CaInGe (C2/m)

This crystal was built from SrInGe (C2/m) by replacing Sr by Ca.

Structure relaxed by r2SCAN in our DFT code. Relaxed separately: PBEsol (our DFT code).

Computing times, on virtual CPUs of a shared AMD EPYC server
Method | k-points | One run
r2SCAN (our DFT code) | 9×9×6 | 71 s on 1 CPU
PBEsol (our DFT code) | 9×9×6 | 61 s on 1 CPU
r2SCAN+D3(BJ) (VASP) | 9×9×6 | not given
mBEEF (VASP) | 9×9×6 | not given
HSE03 (our DFT code) | 7×7×5 | 85 s on 4 CPUs
HSE06 (our DFT code) | 7×7×5 | 66 s on 4 CPUs
One run is the wall time to compute the 6-atom cell from scratch, at fixed geometry with those k-points, plus any analysis of its bands, orbitals and charges, which differs between methods.

The plasma energy is the unscreened one, from the bands' slopes on the Fermi surface, which was sampled on a fine grid of its own, and not on the k-mesh. It is not the plasmon's energy, which is shifted by transitions between bands. Among metals that have been measured, Drude fits to optical data mostly come within 10% of such values for simple and noble metals. They are up to about 40% lower for transition metals and their compounds, and lower still for strongly correlated ones. The mean over directions is a root mean square. The resistivity is only the part that phonons cause in a perfect, ordered crystal, by the Boltzmann equation with harmonic phonons and no thermal expansion. In tests, half of 74 compounds measured 1.1 to 2 times r2SCAN's value, or 1.2 to 2.1 times PBEsol's, in part from their defects. A quarter measured more, carbides often several times as much, and a few about a third less than was computed. The mean over directions is the inverse of the mean conductivity, and is near a polycrystal's value.

Property | r2SCAN | PBEsol
Formation energy (eV/atom) | −0.521 | −0.488
Volume per atom (Å³) | 24.51 | 23.76
Resistivity from phonons at 300 K (mean over directions), in μΩ cm | 58.1 | 43.9
Drude plasma energy (mean over directions), in eV | 3.47 | 3.60

It has no band gap in r2SCAN. It has none in HSE03 or HSE06 either.

At 0 K, r2SCAN finds no imaginary vibration in a supercell of 108 atoms.

The crystal is monoclinic (C2/m). Its primitive cell in POSCAR format:
CaInGe
1.0
5.6163 -2.1654 0.0538
5.6163 2.1654 0.0538
-4.2288 0 6.005
Ge Ca In
2 2 2
Direct
0.3391 0.3391 0.3144
0.6609 0.6609 0.6856
0.0673 0.0673 0.3281
0.9327 0.9327 0.6719
0.3375 0.3375 0.9265
0.6625 0.6625 0.0735